Relaxed structures: Pb3C2Ge

Films of Pb3C2Ge with (11-20) faces were cut to different thicknesses. Each has the bulk's composition, and bare surfaces. Indices refer to the conventional cell of the ordered crystal (P3m1). The in-plane lattice was held at the bulk's, and all atoms relaxed.

Pb3C2Ge (P3m1), relaxed in PBE (GPAW):
{"group": "P3m1", "cell": {"a": 3.973, "c": 10.278}, "sites": [["C", "1a", 0, 0, 0.9814], ["C", "1c", "2/3", "1/3", 0.6835], ["Ge", "1b", "1/3", "2/3", 0.3234], ["Pb", "1a", 0, 0, 0.7533], ["Pb", "1b", "1/3", "2/3", 0.0478], ["Pb", "1c", "2/3", "1/3", 0.4607]]}

Pb3C2Ge (P3m1), relaxed in PBEsol+D3(BJ) (VASP):
{"group": "P3m1", "cell": {"a": 3.898, "c": 10.117}, "sites": [["C", "1a", 0, 0, 0.9824], ["C", "1c", "2/3", "1/3", 0.6845], ["Ge", "1b", "1/3", "2/3", 0.3213], ["Pb", "1a", 0, 0, 0.7535], ["Pb", "1b", "1/3", "2/3", 0.0489], ["Pb", "1c", "2/3", "1/3", 0.4594]]}

The (11-20) surface of Pb3C2Ge (P3m1), 4.0 Å film, relaxed in PBE (GPAW):
12
Lattice="10.2788 0 0 0 6.8816 0 0 0 14.9899" pbc="T T F"
Ge 6.888 1.093 5.813
C 3.507 5.533 6.611
C 0.264 3.296 6.784
Pb 5.713 5.729 6.941
Pb 9.46 1.339 6.993
Pb 2.435 3.655 7.206
Pb 2.435 0.215 7.783
Pb 5.713 2.288 8.049
Pb 9.46 4.78 7.997
C 0.264 6.736 8.206
C 3.507 2.092 8.378
Ge 6.888 4.534 9.177

The (11-20) surface of Pb3C2Ge (P3m1), 6.0 Å film, relaxed in PBE (GPAW):
18
Lattice="10.2788 0 0 0 6.8816 0 0 0 16.9798" pbc="T T F"
Pb 4.744 0.09 5.56
Pb 9.997 1.14 6.645
Pb 2.777 3.317 6.639
C 3.905 5.425 6.986
Ge 7.134 0.186 7.11
C 0.488 3.184 7.848
C 3.598 2.096 8.49
Pb 5.887 2.366 8.49
Pb 9.058 5.101 8.49
Ge 5.2 5.218 8.49
C 0.343 6.773 8.49
Pb 2.623 6.815 8.49
C 0.488 3.184 9.132
Ge 7.134 0.186 9.87
C 3.905 5.425 9.994
Pb 9.997 1.14 10.335
Pb 2.777 3.317 10.341
Pb 4.744 0.09 11.42

The (11-20) surface of Pb3C2Ge (P3m1), 8.0 Å film, relaxed in PBE (GPAW):
24
Lattice="10.2788 0 0 0 6.8816 0 0 0 18.9698" pbc="T T F"
Ge 6.635 2.072 6.173
Pb 5.535 6.169 6.464
Pb 9.556 1.453 6.672
Pb 2.889 3.352 6.667
C 0.642 3.181 7.188
C 3.575 5.493 7.261
Ge 7.041 4.019 7.731
Pb 2.307 0.003 8.523
C 10.254 0.071 8.462
Pb 9.743 4.635 8.453
C 3.17 2.135 8.707
Pb 5.466 1.824 9.037
Pb 5.466 5.265 9.933
C 3.17 5.576 10.263
Pb 2.307 3.444 10.447
Pb 9.743 1.195 10.516
C 10.254 3.512 10.508
Ge 7.041 0.578 11.238
C 3.575 2.052 11.708
C 0.642 6.622 11.782
Pb 9.556 4.894 12.298
Pb 2.889 6.793 12.303
Pb 5.535 2.728 12.506
Ge 6.635 5.513 12.796
